Crystal record: Ta3SbSe16I2 (F222)

Ta3SbSe16I2 was derived from Ta2Se8I (I422) by replacing 25% of the Ta by Nb in an ordered pattern, then replacing Nb by Sb.

We optimised the atoms and lattice with plane-wave PBEsol in VASP, keeping the symmetry. For comparison we relaxed it with the machine-learned potential PET-OMat-S.

Computing times, on virtual CPUs of a shared server
Method | k-points | One run
PBEsol (VASP) | 5×5×5 | 3.4 min on 16 CPUs
rSCAN (VASP) | 5×5×5 | 5.6 min on 12 CPUs
PET-OMat-S | n/a | under 1 s on 1 CPU
One run is the wall time to compute the 22-atom cell from scratch, at fixed geometry with those k-points, plus any analysis of its bands, orbitals and charges, which differs between methods.

The formation energy's elemental references include the I2 molecule.

data_Ta3SbSe16I2
_symmetry_space_group_name_H-M 'F222'
_symmetry_Int_Tables_number 22
_cell_length_a 13.23
_cell_length_b 13.284
_cell_length_c 13.639
_cell_angle_alpha 90
_cell_angle_beta 90
_cell_angle_gamma 90
loop_
_atom_site_label
_atom_site_fract_x
_atom_site_fract_y
_atom_site_fract_z
Se1 0.3322 0.1228 0.1051
Se2 0.1138 0.1678 0.6374
Se3 0.0905 0.2121 0.0988
Se4 0.2827 0.0932 0.6287
I1 0 0 0.1454
Sb1 0.25 0.25 0.25
Ta1 0.25 0.25 0.75
Ta2 0.25 0.25 0.519

At 0 K, PET-OMat-S finds no imaginary vibration at the zone centre.

Formation energy (eV/atom): PBEsol gives −0.384, PET-OMat-S gives −0.393
Volume per atom (Å³): PBEsol gives 27.24, PET-OMat-S gives 29.74
Bulk modulus (GPa): PET-OMat-S gives 15

It has no band gap in PBEsol.